Relaxed structures: GeBi2Se4

Biaxial strain was applied to GeBi2Se4 in the (0001) plane. Positive strain is tensile. Indices refer to the conventional cell of the ordered crystal (R-3m). The atoms and the rest of the lattice relaxed, so that the only stress is the imposed one.

GeBi2Se4 (R-3m), relaxed in PBEsol (VASP):
{"group": "R-3m", "cell": {"a": 3.859, "c": 40.103}, "sites": [["Bi", "6c", 0, 0, 0.1318], ["Ge", "3a", 0, 0, 0], ["Se", "6c", 0, 0, 0.2965], ["Se", "6c", 0, 0, 0.4204]]}

GeBi2Se4 (R-3m), -1.6% biaxial strain in the (0001) plane, relaxed in PBEsol (VASP):
{"group": "R-3m", "cell": {"a": 3.797, "c": 40.942}, "sites": [["Bi", "6c", 0, 0, 0.1317], ["Ge", "3a", 0, 0, 0], ["Se", "6c", 0, 0, 0.2969], ["Se", "6c", 0, 0, 0.4204]]}

GeBi2Se4 (R-3m), -0.8% biaxial strain in the (0001) plane, relaxed in PBEsol (VASP):
{"group": "R-3m", "cell": {"a": 3.828, "c": 40.505}, "sites": [["Bi", "6c", 0, 0, 0.1318], ["Ge", "3a", 0, 0, 0], ["Se", "6c", 0, 0, 0.2967], ["Se", "6c", 0, 0, 0.4204]]}

GeBi2Se4 (R-3m), +0.8% biaxial strain in the (0001) plane, relaxed in PBEsol (VASP):
{"group": "R-3m", "cell": {"a": 3.89, "c": 39.697}, "sites": [["Bi", "6c", 0, 0, 0.1319], ["Ge", "3a", 0, 0, 0], ["Se", "6c", 0, 0, 0.2963], ["Se", "6c", 0, 0, 0.4203]]}

GeBi2Se4 (R-3m), +1.6% biaxial strain in the (0001) plane, relaxed in PBEsol (VASP):
{"group": "R-3m", "cell": {"a": 3.921, "c": 39.234}, "sites": [["Bi", "6c", 0, 0, 0.1318], ["Ge", "3a", 0, 0, 0], ["Se", "6c", 0, 0, 0.2961], ["Se", "6c", 0, 0, 0.4203]]}

GeBi2Se4 (R-3m), +1.6% biaxial strain in the (0001) plane, other dimensions held, relaxed in PBEsol (VASP):
{"group": "R-3m", "cell": {"a": 3.921, "c": 40.098}, "sites": [["Bi", "6c", 0, 0, 0.1311], ["Ge", "3a", 0, 0, 0], ["Se", "6c", 0, 0, 0.2965], ["Se", "6c", 0, 0, 0.4203]]}
